RhPtNi2Cu4 (Fmm2)

RhPtNi2Cu4 was modelled from PtNiCu2 (Pmm2) by replacing 50% of the Pt by Rh in an ordered pattern.

r2SCAN: meta-GGA DFT (our DFT code), gave the structure
HSE06: hybrid DFT (our DFT code), relaxed for itself
PBEsol: plane-wave DFT (our DFT code), relaxed for itself

Computing times, on virtual CPUs of a shared Intel Xeon server
Method | k-points | One run
r2SCAN (our DFT code) | 9×9×9 | 5.9 min on 4 CPUs
PBEsol (our DFT code) | 9×9×9 | 2.7 min on 2 CPUs
r2SCAN-L (VASP) | 9×9×9 | not given
r2SCAN (our DFT code, second run) | 9×9×9 | 5.3 min on 2 CPUs
HSE06 (our DFT code) | 7×7×7 | 3.2 min on 12 CPUs
PBEsol+DMFT (w2dynamics) | 8×8×8 | not given
One run is the wall time to compute the 8-atom cell from scratch, at fixed geometry with those k-points, plus any analysis of its bands, orbitals and charges, which differs between methods. DMFT's k-points and times are for primitive cells, which can have fewer atoms, and one run covers its bands and all the iterations of its loop.

r2SCAN tends to overstate a metal's moments. HSE06 tends to make a metal's bands too wide and its moments too large, so a GGA is often nearer to measurement. Bulk RhPtNi2Cu4 was computed with parallel spins. At its relaxed geometry under PBEsol, one antiparallel start ends within 15 meV per magnetic atom, so the true order is left open. That test may not hold for r2SCAN, which finds much larger moments.

The crystal is orthorhombic (Fmm2). Its primitive cell in fractional coordinates:
a, b, c = 4.423, 4.423, 5.822 Å; α, β, γ = 105.68°, 105.68°, 106.77°
Ni 0.0019 0.0019 0.0038
Ni 0.5019 0.5019 0.0038
Cu 0.2594 0.2594 0.5188
Cu 0.7594 0.7594 0.5188
Cu 0.3766 0.8766 0.7531
Cu 0.8774 0.3774 0.7548
Rh 0.1212 0.6212 0.2425
Pt 0.6266 0.1266 0.2532

At 0 K, r2SCAN finds no imaginary vibration at the zone centre.

Property | Method and value
Formation energy (eV/atom) | r2SCAN gives −0.002, HSE06 gives −0.071, PBEsol gives 0.010
Spin moment per atom (μB) | r2SCAN gives 0.29, HSE06 gives 0.36, PBEsol gives 0.17
Volume per atom (Å³) | r2SCAN gives 12.15, HSE06 gives 12.69, PBEsol gives 11.95
Bulk modulus (GPa) | PBEsol gives 205

It has no band gap in r2SCAN. It has none in HSE06 either. Dynamical mean-field theory (PBEsol+DMFT in w2dynamics; U = 8.5 eV and J = 0.93 eV on Ni d; U = 4.5 eV and J = 0.67 eV on Rh d) describes the paramagnet at 600 K. Such results depend on U and J. The paramagnet is a Fermi liquid. It has a mass enhancement of 1.6 and no large unscreened d moment.